Computed properties of Fe2Al (I4/mcm)

This crystal was modelled from Fe2B (I4/mcm) by replacing B by Al.

How was it computed?
Structure relaxed by r2SCAN in our DFT code. Relaxed separately: the hybrid HSE06 (our DFT code), PBEsol (our DFT code) and the machine-learned potential SevenNet-l3i5.

Computing times, on virtual CPUs of a shared AMD EPYC server
Method | k-points | One run
r2SCAN (our DFT code) | 12×12×12 | 1.8 min on 1 CPU
PBEsol (our DFT code) | 12×12×12 | 65 s on 1 CPU
r2SCAN+rVV10 (our DFT code) | 12×12×12 | 66 s on 1 CPU
HISS (our DFT code) | 10×10×10 | 57 s on 16 CPUs
HSE06 (our DFT code) | 10×10×10 | 40 s on 16 CPUs
RPA@PBEsol (VASP) | n/a | not given
SevenNet-l3i5 | n/a | under 1 s on 1 CPU
PBEsol+DMFT (w2dynamics) | 12×12×12 | not given
One run is the wall time to compute the 6-atom cell from scratch, at fixed geometry with those k-points, plus any analysis of its bands, orbitals and charges, which differs between methods. The RPA's time for a cell covers about twenty starts of its program, on the primitive cell and several k-meshes, which count as one run. DMFT's k-points and times are for primitive cells, which can have fewer atoms, and one run covers its bands and all the iterations of its loop.

A machine-learned potential finds that this structure, once disturbed, distorts and gains at least 291 meV per atom. r2SCAN tends to overstate a metal's moments. HSE06 tends to make a metal's bands too wide and its moments too large, so a GGA is often nearer to measurement. The density of states is a broadened average over interpolated bands, and can be 20% or more from the value at the Fermi level itself. The spins were started parallel, and another order may lie lower.

What does the calculation predict?
Property | r2SCAN | HSE06 | PBEsol | SevenNet-l3i5
Formation energy (eV/atom) | 0.111 | 0.122 | 0.101 | 0.061
Spin moment per atom (μB) | 1.64 | 1.77 | 1.38 | n/a
Volume per atom (Å³) | 13.01 | 13.58 | 12.34 | 13.21
Density of states at E_F (states/eV per atom) | 0.40 | 0.26 | 0.78 | n/a
Highest phonon at Γ (cm⁻¹) | 545 | n/a | 568 | 546

It has no band gap in r2SCAN, and the states at the Fermi level are mainly Fe d. It has none in HISS or HSE06 either. Dynamical mean-field theory (PBEsol+DMFT in w2dynamics; U = 6.6 eV and J = 0.82 eV on Fe d) describes the paramagnet at 600 K. Such results depend on U and J. The paramagnet is a metal whose quasiparticles are damped, so its mass enhancement is rough. It has a mass enhancement of 3.7 and unscreened d moments of up to 1.7 μB.

What is known of its stability?
At 0 K, r2SCAN finds it unstable, with imaginary vibration at the zone centre (down to 27i cm⁻¹). In r2SCAN it is unstable against its elements. The RPA's numerical error is about 5 meV per atom in a crystal with a clear gap and 15 in one without (40 in a magnetic metal), or at times three times that, so it doesn't resolve smaller differences. Its formation energies count from magnetic elements whose own energies can be 0.1 to 0.2 eV per atom off. In RPA@PBEsol (VASP), at the r2SCAN geometry and so with some strain energy, this crystal's formation energy from the elements is 0.072 eV/atom.

Where are the atoms?
The crystal is tetragonal (I4/mcm). Its primitive cell in fractional coordinates:
a, b, c = 4.679, 4.679, 4.679 Å; α, β, γ = 106.29°, 106.29°, 116.05°
Al 0.25 0.25 0
Al 0.75 0.75 0
Fe 0.6477 0.1477 0.7954
Fe 0.3523 0.8523 0.2046
Fe 0.1477 0.3523 0.5
Fe 0.8523 0.6477 0.5